Relaxed structures: CuZr2

Films of CuZr2 with (001) faces were cut to different thicknesses. Each has the bulk's composition, and bare surfaces. The in-plane lattice was held at the bulk's, and all atoms relaxed.

The (001) surface of CuZr2 (I4/mmm), 5.5 Å film, relaxed in r2SCAN:
3
Lattice="3.2163 0 0 0 3.2163 0 0 0 16.392" pbc="T T F"
Zr 0 0 6.635
Cu 1.608 1.608 8.196
Zr 0 0 9.757

The (001) surface of CuZr2 (I4/mmm), 5.5 Å film, relaxed in PBEsol:
3
Lattice="3.1866 0 0 0 3.1866 0 0 0 16.392" pbc="T T F"
Zr 0 0 6.636
Cu 1.593 1.593 8.196
Zr 0 0 9.756

The (001) surface of CuZr2 (I4/mmm), 11.0 Å film, relaxed in r2SCAN:
6
Lattice="3.2163 0 0 0 3.2163 0 0 0 21.9158" pbc="T T F"
Zr 0 0 6.546
Cu 1.608 1.608 8.178
Zr 0 0 9.893
Zr 1.608 1.608 12.022
Cu 0 0 13.738
Zr 1.608 1.608 15.37

The (001) surface of CuZr2 (I4/mmm), 11.0 Å film, relaxed in PBEsol:
6
Lattice="3.1866 0 0 0 3.1866 0 0 0 21.9158" pbc="T T F"
Zr 0 0 6.598
Cu 1.593 1.593 8.203
Zr 0 0 9.903
Zr 1.593 1.593 12.013
Cu 0 0 13.713
Zr 1.593 1.593 15.318

The (001) surface of CuZr2 (I4/mmm), 16.6 Å film, relaxed in r2SCAN:
9
Lattice="3.2163 0 0 0 3.2163 0 0 0 27.4395" pbc="T T F"
Zr 0 0 6.493
Cu 1.608 1.608 8.134
Zr 0 0 9.853
Zr 1.608 1.608 11.99
Cu 0 0 13.72
Zr 1.608 1.608 15.45
Zr 0 0 17.586
Cu 1.608 1.608 19.305
Zr 0 0 20.947

The (001) surface of CuZr2 (I4/mmm), 16.6 Å film, relaxed in PBEsol:
9
Lattice="3.1866 0 0 0 3.1866 0 0 0 27.4395" pbc="T T F"
Zr 0 0 6.582
Cu 1.593 1.593 8.188
Zr 0 0 9.899
Zr 1.593 1.593 12.017
Cu 0 0 13.72
Zr 1.593 1.593 15.423
Zr 0 0 17.541
Cu 1.593 1.593 19.251
Zr 0 0 20.858

The (001) surface of CuZr2 (I4/mmm), 22.1 Å film, relaxed in r2SCAN:
12
Lattice="3.2163 0 0 0 3.2163 0 0 0 32.9633" pbc="T T F"
Zr 0 0 6.457
Cu 1.608 1.608 8.1
Zr 0 0 9.815
Zr 1.608 1.608 11.953
Cu 0 0 13.673
Zr 1.608 1.608 15.404
Zr 0 0 17.56
Cu 1.608 1.608 19.29
Zr 0 0 21.01
Zr 1.608 1.608 23.148
Cu 0 0 24.864
Zr 1.608 1.608 26.507

The (001) surface of CuZr2 (I4/mmm), 22.1 Å film, relaxed in PBEsol:
12
Lattice="3.1866 0 0 0 3.1866 0 0 0 32.9633" pbc="T T F"
Zr 0 0 6.585
Cu 1.593 1.593 8.194
Zr 0 0 9.9
Zr 1.593 1.593 12.016
Cu 0 0 13.711
Zr 1.593 1.593 15.415
Zr 0 0 17.548
Cu 1.593 1.593 19.252
Zr 0 0 20.947
Zr 1.593 1.593 23.064
Cu 0 0 24.769
Zr 1.593 1.593 26.379
